Relaxed structures: PbHfO3

In PbHfO3, every Pb atom was replaced by Ge or Sn. Each began in the structure of PbHfO3, and the atoms and the lattice relaxed within its symmetry.

PbHfO3 (R3m), relaxed in r2SCAN (VASP):
{"group": "R3m", "cell": {"a": 5.834, "c": 7.239}, "sites": [["Hf", "3a", 0, 0, 0.4507], ["O", "9b", 0.0147, 0.5073, 0.9224], ["Pb", "3a", 0, 0, 0.999]]}

PbHfO3 (R3m), relaxed in PBEsol (VASP):
{"group": "R3m", "cell": {"a": 5.814, "c": 7.223}, "sites": [["Hf", "3a", 0, 0, 0.4506], ["O", "9b", 0.0153, 0.5076, 0.9226], ["Pb", "3a", 0, 0, 0.9986]]}

PbHfO3 (R3m), relaxed in r2SCAN-L (VASP):
{"group": "R3m", "cell": {"a": 5.844, "c": 7.25}, "sites": [["Hf", "3a", 0, 0, 0.4503], ["O", "9b", 0.0146, 0.5073, 0.923], ["Pb", "3a", 0, 0, 0.9977]]}

PbHfO3 (R3m), relaxed in rSCAN (GPAW):
{"group": "R3m", "cell": {"a": 5.852, "c": 7.266}, "sites": [["Hf", "3a", 0, 0, 0.4514], ["O", "9b", 0.0165, 0.5082, 0.9206], ["Pb", "3a", 0, 0, 0.0037]]}

SnHfO3 (R3m), relaxed in PBEsol (VASP):
{"group": "R3m", "cell": {"a": 5.823, "c": 7.187}, "sites": [["Hf", "3a", 0, 0, 0.4552], ["O", "9b", 0.0239, 0.512, 0.9134], ["Sn", "3a", 0, 0, 0.0216]]}

SnHfO3 (R3m), relaxed in LDA (ABINIT):
{"group": "R3m", "cell": {"a": 5.764, "c": 7.082}, "sites": [["Hf", "3a", 0, 0, 0.4565], ["O", "9b", 0.0246, 0.5123, 0.9137], ["Sn", "3a", 0, 0, 0.0195]]}

SnHfO3 (R3m), relaxed in r2SCAN-L (VASP):
{"group": "R3m", "cell": {"a": 5.855, "c": 7.23}, "sites": [["Hf", "3a", 0, 0, 0.4551], ["O", "9b", 0.024, 0.512, 0.9124], ["Sn", "3a", 0, 0, 0.0248]]}

SnHfO3 (R3m), relaxed in rSCAN (GPAW):
{"group": "R3m", "cell": {"a": 5.864, "c": 7.219}, "sites": [["Hf", "3a", 0, 0, 0.4567], ["O", "9b", 0.0261, 0.513, 0.9107], ["Sn", "3a", 0, 0, 0.0281]]}
